Crystal record: Ag2YGaGeO6 (C2)

This crystal was derived from Ag2In2GeO6 (C2/m) by replacing 50% of the In by Ga in an ordered pattern, then replacing In by Y.

r2SCAN: meta-GGA DFT (VASP), gave the structure
HSE06: hybrid DFT (VASP), at the r2SCAN geometry
PBEsol: plane-wave DFT (VASP), relaxed for itself

Computing times, on virtual CPUs of a shared Intel Xeon server
Method | k-points | One run
r2SCAN (VASP) | 5×5×4 | 6.1 min on 1 CPU
PBEsol (VASP) | 5×5×4 | 3.2 min on 1 CPU
HSE06 (VASP) | 3×3×2 | 7.4 min on 8 CPUs
One run is the wall time to compute the 11-atom cell from scratch, at fixed geometry with those k-points, plus any analysis of its bands, orbitals and charges, which differs between methods.

Optical values are for the mean permittivity over polarisations, from direct transitions, broadened by 0.1 eV or more, and lack excitons, local fields and phonons. They have a k-mesh of their own (8×8×6), which can leave them a few per cent off. For HSE06 they come from the transitions of r2SCAN, all moved by the difference between the direct gaps, which can jump by a few tenths of an eV where that gap changes its k-point or its bands. The onset of absorption is not the band gap. In tests on known crystals, it was typically 23% too low in PBEsol and 8% too low in r2SCAN, but 9% too high with the hybrid HSE06. In tests on transparent crystals, the index at 589 nm was typically 11% too high in PBEsol and 6% too high in r2SCAN, and 3 or 4% off with the hybrid HSE06.

data_Ag2YGaGeO6
_symmetry_space_group_name_H-M 'C2'
_symmetry_Int_Tables_number 5
_cell_length_a 5.35
_cell_length_b 9.326
_cell_length_c 6.309
_cell_angle_alpha 90
_cell_angle_beta 99.11
_cell_angle_gamma 90
loop_
_atom_site_label
_atom_site_fract_x
_atom_site_fract_y
_atom_site_fract_z
O1 0.1726 0.4812 0.3431
O2 0.0936 0.1613 0.3347
O3 0.1401 0.8518 0.3291
Ge1 0 0.9965 0.5
Ag1 0 0.1686 0
Ag2 0 0.8496 0
Ga1 0 0.3357 0.5
Y1 0 0.661 0.5

Y has 6 O at 2.22 to 2.27 Å; Ga has 6 O at 1.99 to 2.06 Å; Ge has 6 O at 1.88 to 1.97 Å.

Property | r2SCAN | HSE06 | PBEsol
Band gap (eV) | 1.67 | 2.68 | 1.27
Formation energy (eV/atom) | −1.836 | n/a | −1.709
Volume per atom (Å³) | 14.13 | n/a | 14.05
Onset of strong absorption (10 per μm), in eV | 4.06 | 4.98 | 3.66
Reflectance at 589 nm (%) | 12.8 | 10.9 | 15.3
Refractive index at 589 nm | 2.11 | 1.98 | 2.28

In r2SCAN the gap is indirect; the valence edge is mainly Ag d and O p.

At 0 K, the machine-learned potential MACE-MPA-0 finds no imaginary vibration in a supercell of 44 atoms.